Relaxed structures: ZnCdGeSiO6

In ZnCdGeSiO6, one Si atom in 4 was replaced by Al or Ga. All runs used one cell of 40 atoms, in which the atoms and the lattice relaxed.

Al substituting for Si in ZnCdGeSiO6 (R3), 1 in 4, spin-polarized, relaxed in r2SCAN (VASP):
{"group": "R3", "cell": {"a": 9.954, "c": 14.37}, "sites": [["Al", "3a", 0, 0, 0.844], ["Cd", "3a", 0, 0, 0.3674], ["Cd", "9b", 0.0009, 0.5012, 0.3662], ["Ge", "3a", 0, 0, 0.1595], ["Ge", "9b", 0.0016, 0.5003, 0.1595], ["O", "9b", 0.0186, 0.671, 0.2378], ["O", "9b", 0.0206, 0.1702, 0.2387], ["O", "9b", 0.0373, 0.8591, 0.0963], ["O", "9b", 0.0377, 0.3581, 0.0963], ["O", "9b", 0.1416, 0.6795, 0.0957], ["O", "9b", 0.1555, 0.4832, 0.2372], ["O", "9b", 0.161, 0.132, 0.7603], ["O", "9b", 0.1763, 0.0214, 0.9092], ["Si", "9b", 0.1664, 0.8327, 0.173], ["Zn", "3a", 0, 0, 0.6346], ["Zn", "9b", 0.1669, 0.3351, 0.9614]]}

Al substituting for Si in ZnCdGeSiO6 (R3), 1 in 4, spin-polarized, relaxed in PBEsol (Quantum ESPRESSO):
{"group": "R3", "cell": {"a": 9.96, "c": 14.312}, "sites": [["Al", "3a", 0, 0, 0.8444], ["Cd", "3a", 0, 0, 0.3682], ["Cd", "9b", 0.0008, 0.5014, 0.3668], ["Ge", "3a", 0, 0, 0.1596], ["Ge", "9b", 0.0013, 0.5002, 0.1594], ["O", "9b", 0.0186, 0.6711, 0.2382], ["O", "9b", 0.0206, 0.1701, 0.2392], ["O", "9b", 0.0373, 0.8587, 0.0957], ["O", "9b", 0.0373, 0.3576, 0.0957], ["O", "9b", 0.1422, 0.6799, 0.095], ["O", "9b", 0.1555, 0.4831, 0.2376], ["O", "9b", 0.1607, 0.1326, 0.7599], ["O", "9b", 0.1767, 0.0216, 0.9102], ["Si", "9b", 0.1665, 0.8329, 0.173], ["Zn", "3a", 0, 0, 0.6331], ["Zn", "9b", 0.167, 0.3355, 0.961]]}

Ga substituting for Si in ZnCdGeSiO6 (R3), 1 in 4, spin-polarized, relaxed in r2SCAN (VASP):
{"group": "R3", "cell": {"a": 9.988, "c": 14.377}, "sites": [["Cd", "3a", 0, 0, 0.3672], ["Cd", "9b", 0.0028, 0.5017, 0.3674], ["Ga", "3a", 0, 0, 0.8471], ["Ge", "3a", 0, 0, 0.1592], ["Ge", "9b", 0.0043, 0.5006, 0.1594], ["O", "9b", 0.0185, 0.6707, 0.2371], ["O", "9b", 0.0213, 0.17, 0.2386], ["O", "9b", 0.0361, 0.8582, 0.0963], ["O", "9b", 0.039, 0.3578, 0.0964], ["O", "9b", 0.142, 0.6797, 0.0951], ["O", "9b", 0.1574, 0.4838, 0.2367], ["O", "9b", 0.1664, 0.1321, 0.7578], ["O", "9b", 0.1726, 0.4831, 0.5779], ["Si", "9b", 0.0003, 0.5013, 0.8394], ["Zn", "3a", 0, 0, 0.6342], ["Zn", "9b", 0.1684, 0.8307, 0.962]]}

Ga substituting for Si in ZnCdGeSiO6 (R3), 1 in 4, spin-polarized, relaxed in PBEsol (Quantum ESPRESSO):
{"group": "R3", "cell": {"a": 9.992, "c": 14.315}, "sites": [["Cd", "3a", 0, 0, 0.3683], ["Cd", "9b", 0.0027, 0.5021, 0.3679], ["Ga", "3a", 0, 0, 0.8477], ["Ge", "3a", 0, 0, 0.1593], ["Ge", "9b", 0.0039, 0.5004, 0.1592], ["O", "9b", 0.0183, 0.6707, 0.2375], ["O", "9b", 0.0215, 0.17, 0.2392], ["O", "9b", 0.036, 0.8578, 0.0958], ["O", "9b", 0.0384, 0.357, 0.0956], ["O", "9b", 0.1424, 0.6802, 0.0943], ["O", "9b", 0.1574, 0.4838, 0.2369], ["O", "9b", 0.1657, 0.1323, 0.7573], ["O", "9b", 0.1725, 0.4829, 0.5788], ["Si", "9b", 0.0003, 0.5013, 0.8395], ["Zn", "3a", 0, 0, 0.6336], ["Zn", "9b", 0.169, 0.8307, 0.9618]]}
